Computed properties of Sr2Sb2O4BrCl (P-1)

This crystal was built from SrSbO2Cl (P21/m) by making a 2 + 2 superlattice of Cl and Br (010) planes (on the ordered crystal's own axes).

VASP relaxed the cell in HSE06, with PBE PAW potentials (O, Cl, Br, Sr_sv, Sb_GW), a 520 eV cutoff, Gaussian smearing of 0.02 eV, 25% exact exchange screened at 0.2 1/Å, and energies, forces and stresses corrected to twice the k-points along each axis by r2SCAN's change. A copy was also relaxed with r2SCAN (VASP) and the machine-learned potential MACE-MPA-0.

Computing times, on virtual CPUs of a shared Intel Xeon server
Method | k-points | One run
HSE06 (VASP) | 2×2×2 | 11 min on 16 CPUs
r2SCAN (VASP) | 4×3×3 | 4.5 min on 8 CPUs
DD-RSH-CAM (VASP) | 2×2×2 | 6.1 min on 16 CPUs
MACE-MPA-0 | n/a | under 1 s on 1 CPU
One run is the wall time to compute the 20-atom cell from scratch, at fixed geometry with those k-points, plus any analysis of its bands, orbitals and charges, which differs between methods. One run of DD-RSH-CAM (VASP) leaves out the run for its permittivity. Semilocal runs correct the energies, forces and stresses of HSE06 (VASP) for a coarse k-mesh, and a single run's time leaves them out.

Spin-orbit coupling is left out of the properties listed below, though the crystal holds Sb. The formation energy's elemental references include the Br2 molecule. The HSE06 k-mesh is coarse, which can put its gap about 0.05 eV off.

Triclinic, P-1 (No. 2), with a = 7.077 Å, b = 7.732 Å, c = 8.339 Å, α = 90.0°, β = 90.1°, γ = 103.8°
O 2i (0.043, 0.924, 0.375), 2i (0.958, 0.076, 0.124), 2i (0.013, 0.334, 0.374), 2i (0.004, 0.332, 0.876)
Br 2i (0.569, 0.303, 0.623)
Cl 2i (0.576, 0.328, 0.126)
Sr 2i (0.185, 0.428, 0.628), 2i (0.195, 0.427, 0.123)
Sb 2i (0.855, 0.089, 0.374), 2i (0.148, 0.913, 0.124)

At 0 K, MACE-MPA-0 finds no imaginary vibration in a supercell of 40 atoms.

Property | HSE06 | r2SCAN | MACE-MPA-0
Band gap (eV) | 4.42 | 3.74 | n/a
Formation energy (eV/atom) | −2.111 | −2.279 | −2.188
Volume per atom (Å³) | 22.15 | 21.97 | 22.35
Bulk modulus (GPa) | n/a | n/a | 35
Harmonic-mean electron mass (m_e) | 0.952 | n/a | n/a

In HSE06 the gap is indirect.